Relaxed structures: Co3In2O8

One point defect at a time was put into Co3In2O8: Co vacancy (site 2 of 2); In vacancy; In interstitial. The perfect cell has 26 atoms. Its lattice was held, and the atoms relaxed.

A neutral Co vacancy (site 2 of 2) in Co3In2O8 (C2/m), 26-atom cell, spin-polarized, relaxed in r2SCAN:
25
Lattice="0 -5.7235 0 5.1868 2.8617 -0.0031 -3.2722 0 9.0966" pbc="T T T"
Co 5.154 -2.839 0.048
O 3.803 -1.684 0.263
O 3.885 1.564 0.478
In 2.069 -2.787 0.828
O 0.385 -0.204 1.766
O 0.481 -2.743 2.139
Co -0.818 -1.574 2.274
O 3.07 0.118 2.406
O 3.166 -3.066 2.779
In 1.481 0.075 3.717
O -0.334 -1.297 4.067
O -0.252 -4.545 4.283
Co -1.604 -5.701 4.497
O 2.246 -1.545 4.986
O 2.274 1.623 5.025
In 0.414 -2.858 5.279
O -1.281 0.023 6.422
O -1.291 -2.825 6.564
Co -2.454 -4.231 6.822
Co -2.454 -1.434 6.822
O 1.57 0.036 7.078
O 1.559 -2.839 7.22
In -0.136 0.003 8.362
O -1.995 -1.239 8.617
O -1.968 -4.407 8.656

A neutral Co vacancy (site 2 of 2) in Co3In2O8 (C2/m), 26-atom cell, spin-polarized, relaxed in PBEsol:
25
Lattice="0 -5.7375 0 5.1679 2.8687 0.0021 -3.2512 0 9.0871" pbc="T T T"
Co 5.139 -2.847 0.043
O 3.793 -1.691 0.287
O 3.88 1.578 0.482
In 2.05 -2.789 0.842
O 0.384 -0.22 1.757
O 0.494 -2.748 2.184
Co -0.813 -1.572 2.272
O 3.048 0.121 2.361
O 3.159 -3.088 2.789
In 1.492 0.079 3.703
O -0.338 -1.29 4.063
O -0.25 -4.56 4.259
Co -1.597 -5.716 4.502
O 2.246 -1.555 4.992
O 2.268 1.63 5.03
In 0.408 -2.872 5.256
O -1.275 0.03 6.417
O -1.289 -2.832 6.561
Co -2.438 -4.242 6.815
Co -2.438 -1.432 6.815
O 1.58 0.036 7.072
O 1.566 -2.839 7.216
In -0.117 -0.003 8.377
O -1.955 -4.424 8.64
O -1.977 -1.239 8.603

A neutral In vacancy in Co3In2O8 (C2/m), 26-atom cell, spin-polarized, relaxed in r2SCAN:
25
Lattice="0 -5.7235 0 5.1868 2.8617 -0.0031 -3.2722 0 9.0966" pbc="T T T"
Co 0.002 0 0.008
O 3.88 -1.592 0.461
O 3.88 1.592 0.461
In 2.017 -2.862 0.791
O 0.273 0 1.809
O 0.401 -2.862 2.117
Co -0.821 -4.255 2.312
Co -0.821 -1.468 2.312
O 3.238 0 2.397
O 3.164 -2.862 2.686
O -0.48 -4.399 4.068
O -0.48 -1.325 4.068
Co -1.633 0 4.555
O 2.269 -1.632 5.082
O 2.269 1.632 5.082
In 0.435 -2.862 5.191
O -1.225 0 6.416
O -1.251 -2.862 6.546
Co -2.434 -4.26 6.791
Co -2.434 -1.463 6.791
O 1.588 0 7.092
O 1.573 -2.862 7.228
In -0.102 0 8.358
O -1.939 -4.453 8.624
O -1.939 -1.27 8.624

A neutral In vacancy in Co3In2O8 (C2/m), 26-atom cell, spin-polarized, relaxed in PBEsol:
25
Lattice="0 -5.7375 0 5.1679 2.8687 0.0021 -3.2512 0 9.0871" pbc="T T T"
Co 0.008 0 0.007
O 3.881 -1.607 0.465
O 3.881 1.607 0.465
In 2.009 -2.869 0.785
O 0.293 0 1.796
O 0.393 -2.869 2.126
Co -0.811 -4.267 2.308
Co -0.811 -1.471 2.308
O 3.236 0 2.377
O 3.17 -2.869 2.683
O -0.47 -4.427 4.058
O -0.47 -1.311 4.058
Co 3.523 -2.869 4.558
O 2.259 -1.626 5.077
O 2.259 1.626 5.077
In 0.423 -2.869 5.172
O -1.243 0 6.413
O -1.244 -2.869 6.558
Co -2.428 -4.274 6.787
Co -2.428 -1.464 6.787
O 1.603 0 7.093
O 1.576 -2.869 7.235
In -0.091 0 8.368
O -1.922 -4.47 8.622
O -1.922 -1.268 8.622
